Relaxed structures: Rb2SnBr6

Films of Rb2SnBr6 with (111) faces were cut to different thicknesses. Each has the bulk's composition, and bare surfaces. Indices refer to the conventional cell of the ordered crystal (Fm-3m). The in-plane lattice was held at the bulk's, and all atoms relaxed.

The (111) surface of Rb2SnBr6 (Fm-3m), 6.1 Å film, relaxed in r2SCAN (VASP):
9
Lattice="7.6025 0 0 -3.8013 6.584 0 0 0 16.0667" pbc="T T F"
Br -1.859 3.316 6.516
Br 1.859 3.316 6.516
Br 0 6.535 6.516
Rb 0 0 6.791
Sn 0 4.389 8.033
Rb 3.801 2.195 9.275
Br 0 2.243 9.551
Br -1.859 5.462 9.551
Br 1.859 5.462 9.551

The (111) surface of Rb2SnBr6 (Fm-3m), 6.1 Å film, relaxed in PBEsol (GPAW):
9
Lattice="7.5123 0 0 -3.7562 6.5059 0 0 0 16.0667" pbc="T T F"
Br -1.854 3.267 6.52
Br 1.854 3.267 6.52
Br 0 6.478 6.52
Rb 0 0 6.82
Sn 0 4.337 8.033
Rb 3.756 2.169 9.247
Br 0 2.197 9.547
Br -1.854 5.408 9.547
Br 1.854 5.408 9.547

The (111) surface of Rb2SnBr6 (Fm-3m), 12.3 Å film, relaxed in r2SCAN (VASP):
18
Lattice="7.6025 0 0 -3.8013 6.584 0 0 0 22.2002" pbc="T T F"
Br -1.876 3.306 6.484
Br 1.876 3.306 6.484
Br 0 6.555 6.484
Rb 0 0 6.771
Sn 0 4.389 7.944
Rb 3.801 2.195 9.542
Br 0 2.266 9.514
Br -1.839 5.451 9.514
Br 1.839 5.451 9.514
Br 1.963 1.133 12.687
Br 5.64 1.133 12.687
Br 3.801 4.318 12.687
Rb 0 4.389 12.658
Sn 3.801 2.195 14.256
Rb 0 0 15.429
Br 3.801 0.029 15.716
Br 1.926 3.278 15.716
Br 5.677 3.278 15.716

The (111) surface of Rb2SnBr6 (Fm-3m), 12.3 Å film, relaxed in PBEsol (GPAW):
18
Lattice="7.5123 0 0 -3.7562 6.5059 0 0 0 22.2002" pbc="T T F"
Br -1.873 3.256 6.527
Br 1.873 3.256 6.527
Br 0 6.5 6.527
Rb 0 0 6.832
Sn 0 4.337 7.98
Br 0 2.222 9.548
Br -1.832 5.395 9.548
Br 1.832 5.395 9.548
Rb 3.756 2.169 9.551
Rb 0 4.337 12.649
Br 1.924 1.111 12.653
Br 5.588 1.111 12.653
Br 3.756 4.284 12.653
Sn 3.756 2.169 14.22
Rb 0 0 15.368
Br 3.756 0.005 15.673
Br 1.883 3.25 15.673
Br 5.63 3.25 15.673

The (111) surface of Rb2SnBr6 (Fm-3m), 18.4 Å film, relaxed in r2SCAN (VASP):
27
Lattice="7.6025 0 0 -3.8013 6.584 0 0 0 28.3337" pbc="T T F"
Br -1.875 3.307 6.439
Br 1.875 3.307 6.439
Br 0 6.555 6.439
Rb 0 0 6.725
Sn 0 4.389 7.899
Rb 3.801 2.195 9.501
Br 0 2.267 9.469
Br -1.838 5.451 9.469
Br 1.838 5.451 9.469
Rb 0 4.389 12.612
Br 1.947 1.124 12.652
Br 5.655 1.124 12.652
Br 3.801 4.336 12.652
Sn 3.801 2.195 14.167
Rb 0 0 15.721
Br 3.801 0.054 15.682
Br 1.947 3.265 15.682
Br 5.655 3.265 15.682
Rb 3.801 2.195 18.832
Br 0 2.123 18.865
Br -1.963 5.523 18.865
Br 1.963 5.523 18.865
Sn 0 0 20.435
Rb 0 4.389 21.609
Br 1.875 1.083 21.895
Br 5.727 1.083 21.895
Br 3.801 4.418 21.895

The (111) surface of Rb2SnBr6 (Fm-3m), 18.4 Å film, relaxed in PBEsol (GPAW):
27
Lattice="7.5123 0 0 -3.7562 6.5059 0 0 0 28.3337" pbc="T T F"
Br -1.874 3.255 6.525
Br 1.874 3.255 6.525
Br 0 6.501 6.525
Rb 0 0 6.83
Sn 0 4.337 7.977
Br 0 2.222 9.545
Br -1.832 5.395 9.545
Br 1.832 5.395 9.545
Rb 3.756 2.169 9.557
Rb 0 4.337 12.636
Br 1.906 1.101 12.656
Br 5.606 1.101 12.656
Br 3.756 4.305 12.656
Sn 3.756 2.169 14.167
Rb 0 0 15.697
Br 3.756 0.033 15.678
Br 1.906 3.237 15.678
Br 5.606 3.237 15.678
Br 0 2.115 18.788
Rb 3.756 2.169 18.777
Br -1.924 5.448 18.788
Br 1.924 5.448 18.788
Sn 0 0 20.357
Rb 0 4.337 21.504
Br 1.874 1.082 21.809
Br 5.638 1.082 21.809
Br 3.756 4.342 21.809
